Computed properties of Y6Rh4Zn5Au (Amm2)

This crystal was built from Y3Rh2Au3 (P-62m) by replacing 83.3% of the Au by Zn in an ordered pattern.

We optimised the atoms and lattice with plane-wave r2SCAN in VASP, keeping the symmetry. For comparison we relaxed it with PBEsol (Quantum ESPRESSO) and the machine-learned potential PET-OMAD-S.

Computing times, on virtual CPUs of a shared Intel Xeon server
Method | k-points | One run
r2SCAN (VASP) | 5×5×4 | not given
r2SCAN (GPAW) | 5×5×4 | 43 min on 8 CPUs
PBEsol (Quantum ESPRESSO) | 5×5×4 | not given
PET-OMAD-S | n/a | under 1 s on 1 CPU
One run is the wall time to compute the 16-atom cell from scratch, at fixed geometry with those k-points, plus any analysis of its bands, orbitals and charges, which differs between methods.

The density of states is a broadened average over interpolated bands, and can be 20% or more from the value at the Fermi level itself.

The crystal is orthorhombic (Amm2). Its primitive cell in extended XYZ format, in Å:
16
Lattice="6.9927 0 0 -3.4963 6.0356 0 0 0 7.7407" pbc="T T T"
Y -2.08 3.642 0.005
Y -2.08 3.642 3.865
Y 4.129 0 0.005
Y 4.129 0 3.865
Y 1.416 2.394 0.005
Y 1.416 2.394 3.865
Rh 3.594 2.099 1.935
Rh 3.521 2.017 5.806
Rh 0.098 3.937 1.935
Rh 0.025 4.019 5.806
Zn 6.159 1.413 1.935
Zn 6.163 1.403 5.806
Zn 1.619 0 5.806
Zn 2.663 4.623 1.935
Zn 2.667 4.632 5.806
Au 1.523 0 1.935

At 0 K, PET-OMAD-S finds no imaginary vibration in a supercell of 64 atoms.

Formation energy (eV/atom): r2SCAN gives −0.657, PBEsol gives −0.597, PET-OMAD-S gives −0.626
Volume per atom (Å³): r2SCAN gives 20.42, PBEsol gives 19.76, PET-OMAD-S gives 19.77
Bulk modulus (GPa): PET-OMAD-S gives 88
Density of states within 0.4 eV of E_F (states/eV per atom): r2SCAN gives 0.69, PBEsol gives 0.72

It has no band gap in r2SCAN.